Relaxed structures: Sn2GeSi

The outermost plane of Ge on both faces of a (010) film of Sn2GeSi was replaced by C, As or Pb. The film has 12 atoms in its cell. They relaxed, at the in-plane lattice that an earlier step gave it.

A (010) film of Sn2GeSi, about 8 Å thick (on the ordered crystal's own axes), relaxed in PBEsol (GPAW):
12
Lattice="5.9844 -0.0032 0 -2.7684 5.3159 0 0 0 18.5017" pbc="T T F"
Ge 1.814 2.264 6.419
Si 0.497 0.195 6.534
Sn -1.289 2.931 6.511
Sn 1.019 5.13 6.461
Sn 0.053 0.332 9.251
Sn 2.269 2.565 9.251
Si -0.952 2.916 9.251
Ge 0.38 5.029 9.251
Si 0.497 0.195 11.968
Sn -1.289 2.931 11.991
Sn 1.019 5.13 12.041
Ge 1.814 2.264 12.083

A (010) film of Sn2GeSi, about 8 Å thick (on the ordered crystal's own axes), with C for the outermost Ge, relaxed in PBEsol (GPAW):
12
Lattice="5.9844 -0.0032 0 -2.7684 5.3159 0 0 0 18.6632" pbc="T T F"
Sn 0.585 4.388 6.609
Si 1.1 1.171 6.663
Sn 4.264 2.143 6.716
C 2.063 2.698 6.859
Sn 0.192 0.332 9.332
Sn 2.213 2.743 9.332
Si -0.9 2.848 9.332
Ge 0.273 5.154 9.332
C 2.063 2.698 11.804
Sn 4.264 2.143 11.948
Si 1.1 1.171 12
Sn 0.585 4.388 12.054

A (010) film of Sn2GeSi, about 8 Å thick (on the ordered crystal's own axes), with As for the outermost Ge, relaxed in PBEsol (GPAW):
12
Lattice="5.9844 -0.0032 0 -2.7684 5.3159 0 0 0 18.6632" pbc="T T F"
As 1.695 2.147 6.333
Sn 3.675 0.005 6.605
Si 0.457 0.127 6.697
Sn -1.147 2.916 6.655
Sn 0.157 0.323 9.332
Sn 2.259 2.574 9.332
Si -0.865 2.913 9.332
Ge 0.458 5.05 9.332
Si 0.457 0.127 11.966
Sn -1.147 2.916 12.009
Sn 3.675 0.005 12.058
As 1.695 2.147 12.33

A (010) film of Sn2GeSi, about 8 Å thick (on the ordered crystal's own axes), with Pb for the outermost Ge, relaxed in PBEsol (GPAW):
12
Lattice="5.9844 -0.0032 0 -2.7684 5.3159 0 0 0 18.6632" pbc="T T F"
Pb 1.659 2.203 5.493
Sn 0.894 5.171 6.58
Si 0.441 0.07 6.717
Sn -1.44 2.84 6.742
Sn 0.407 0.492 9.332
Sn 2.478 2.749 9.332
Si -0.704 2.957 9.332
Ge 0.544 5.118 9.332
Si 0.441 0.07 11.946
Sn -1.44 2.84 11.921
Sn 0.894 5.171 12.083
Pb 1.659 2.203 13.171
